Relaxed structures: SrCa2Zn9

In SrCa2Zn9, a fraction x of the Zn atoms was replaced by Ga. Every composition used one cell of 12 atoms with 9 of these sites, and the atoms and the lattice relaxed.

SrCa2Zn9 (R-3m), relaxed in SG4 (VASP):
{"group": "R-3m", "cell": {"a": 5.491, "c": 25.566}, "sites": [["Ca", "6c", 0, 0, 0.1437], ["Sr", "3a", 0, 0, 0], ["Zn", "3b", 0, 0, 0.5], ["Zn", "6c", 0, 0, 0.3346], ["Zn", "18h", 0.0051, 0.5025, 0.9175]]}

SrCa2Zn9 (R-3m), relaxed in r2SCAN (our DFT code):
{"group": "R-3m", "cell": {"a": 5.53, "c": 25.635}, "sites": [["Ca", "6c", 0, 0, 0.1439], ["Sr", "3a", 0, 0, 0], ["Zn", "3b", 0, 0, 0.5], ["Zn", "6c", 0, 0, 0.3348], ["Zn", "18h", 0.0055, 0.5028, 0.9176]]}

SrCa2Zn9 (R-3m), relaxed in HSE06 (our DFT code):
{"group": "R-3m", "cell": {"a": 5.621, "c": 26.117}, "sites": [["Ca", "6c", 0, 0, 0.1437], ["Sr", "3a", 0, 0, 0], ["Zn", "3b", 0, 0, 0.5], ["Zn", "6c", 0, 0, 0.3348], ["Zn", "18h", 0.0062, 0.5031, 0.9174]]}

SrCa2Zn9 (R-3m), relaxed in LDA (SIESTA):
{"group": "R-3m", "cell": {"a": 5.378, "c": 25.208}, "sites": [["Ca", "6c", 0, 0, 0.144], ["Sr", "3a", 0, 0, 0], ["Zn", "3b", 0, 0, 0.5], ["Zn", "6c", 0, 0, 0.3342], ["Zn", "18h", 0.0031, 0.5016, 0.9173]]}

SrCa2Zn8Ga (R-3m), relaxed in r2SCAN (our DFT code):
{"group": "R-3m", "cell": {"a": 5.51, "c": 25.892}, "sites": [["Ca", "6c", 0, 0, 0.1437], ["Ga", "3b", 0, 0, 0.5], ["Sr", "3a", 0, 0, 0], ["Zn", "6c", 0, 0, 0.3355], ["Zn", "18h", 0.0082, 0.5041, 0.9185]]}

SrCa2Zn8Ga (R-3m), relaxed in HSE06 (our DFT code):
{"group": "R-3m", "cell": {"a": 5.592, "c": 26.352}, "sites": [["Ca", "6c", 0, 0, 0.1436], ["Ga", "3b", 0, 0, 0.5], ["Sr", "3a", 0, 0, 0], ["Zn", "6c", 0, 0, 0.3355], ["Zn", "18h", 0.0081, 0.5041, 0.9182]]}

SrCa2Zn5Ga4 (C2), relaxed in SG4 (VASP):
{"group": "C2", "cell": {"a": 9.663, "b": 5.51, "c": 9.151, "beta": 111.01}, "sites": [["Ca", "4c", 0.143, 0.9997, 0.4275], ["Ga", "4c", 0.0863, 0.501, 0.2467], ["Ga", "4c", 0.1674, 0.7555, 0.7501], ["Sr", "2a", 0, 0.0011, 0], ["Zn", "2b", 0, 0.4894, 0.5], ["Zn", "4c", 0.1678, 0.5018, 0.994], ["Zn", "4c", 0.1684, 0.2467, 0.753]]}

SrCa2Zn5Ga4 (C2), relaxed in r2SCAN (our DFT code):
{"group": "C2", "cell": {"a": 9.741, "b": 5.546, "c": 9.187, "beta": 111.22}, "sites": [["Ca", "4c", 0.1431, 0.9994, 0.4278], ["Ga", "4c", 0.0867, 0.5012, 0.2462], ["Ga", "4c", 0.1675, 0.7561, 0.7506], ["Sr", "2a", 0, 0.0016, 0], ["Zn", "2b", 0, 0.4877, 0.5], ["Zn", "4c", 0.1676, 0.5021, 0.9932], ["Zn", "4c", 0.1684, 0.2465, 0.7529]]}

SrCa2Zn5Ga4 (C2), relaxed in HSE06 (our DFT code):
{"group": "C2", "cell": {"a": 9.851, "b": 5.619, "c": 9.308, "beta": 111.22}, "sites": [["Ca", "4c", 0.143, 0.9988, 0.4273], ["Ga", "4c", 0.0871, 0.5007, 0.247], ["Ga", "4c", 0.1676, 0.7562, 0.7505], ["Sr", "2a", 0, 0.0019, 0], ["Zn", "2b", 0, 0.4888, 0.5], ["Zn", "4c", 0.1666, 0.5025, 0.9933], ["Zn", "4c", 0.1682, 0.2463, 0.7523]]}

SrCa2Zn5Ga4 (C2), relaxed in LDA (SIESTA):
{"group": "C2", "cell": {"a": 9.56, "b": 5.412, "c": 9.03, "beta": 111.19}, "sites": [["Ca", "4c", 0.1432, 0.9991, 0.4281], ["Ga", "4c", 0.0869, 0.5009, 0.2465], ["Ga", "4c", 0.1665, 0.7564, 0.7464], ["Sr", "2a", 0, 0.0015, 0], ["Zn", "2b", 0, 0.4829, 0.5], ["Zn", "4c", 0.1676, 0.2484, 0.7521], ["Zn", "4c", 0.172, 0.503, 0.9942]]}

SrCa2Zn2Ga7 (R-3m), relaxed in r2SCAN (our DFT code):
{"group": "R-3m", "cell": {"a": 5.643, "c": 25.81}, "sites": [["Ca", "6c", 0, 0, 0.1415], ["Ga", "3b", 0, 0, 0.5], ["Ga", "18h", 0.012, 0.506, 0.9177], ["Sr", "3a", 0, 0, 0], ["Zn", "6c", 0, 0, 0.3374]]}

SrCa2Zn2Ga7 (R-3m), relaxed in HSE06 (our DFT code):
{"group": "R-3m", "cell": {"a": 5.688, "c": 26.157}, "sites": [["Ca", "6c", 0, 0, 0.1414], ["Ga", "3b", 0, 0, 0.5], ["Ga", "18h", 0.0113, 0.5056, 0.9173], ["Sr", "3a", 0, 0, 0], ["Zn", "6c", 0, 0, 0.3371]]}

SrCa2Ga9 (R-3m), relaxed in SG4 (VASP):
{"group": "R-3m", "cell": {"a": 5.631, "c": 26.33}, "sites": [["Ca", "6c", 0, 0, 0.1415], ["Ga", "3b", 0, 0, 0.5], ["Ga", "6c", 0, 0, 0.338], ["Ga", "18h", 0.0111, 0.5055, 0.9156], ["Sr", "3a", 0, 0, 0]]}

SrCa2Ga9 (R-3m), relaxed in r2SCAN (our DFT code):
{"group": "R-3m", "cell": {"a": 5.693, "c": 26.261}, "sites": [["Ca", "6c", 0, 0, 0.1416], ["Ga", "3b", 0, 0, 0.5], ["Ga", "6c", 0, 0, 0.3399], ["Ga", "18h", 0.0146, 0.5073, 0.9157], ["Sr", "3a", 0, 0, 0]]}

SrCa2Ga9 (R-3m), relaxed in HSE06 (our DFT code):
{"group": "R-3m", "cell": {"a": 5.721, "c": 26.704}, "sites": [["Ca", "6c", 0, 0, 0.1415], ["Ga", "3b", 0, 0, 0.5], ["Ga", "6c", 0, 0, 0.3394], ["Ga", "18h", 0.0127, 0.5064, 0.9155], ["Sr", "3a", 0, 0, 0]]}

SrCa2Ga9 (R-3m), relaxed in LDA (SIESTA):
{"group": "R-3m", "cell": {"a": 5.563, "c": 26.007}, "sites": [["Ca", "6c", 0, 0, 0.1416], ["Ga", "3b", 0, 0, 0.5], ["Ga", "6c", 0, 0, 0.3386], ["Ga", "18h", 0.0123, 0.5061, 0.9149], ["Sr", "3a", 0, 0, 0]]}
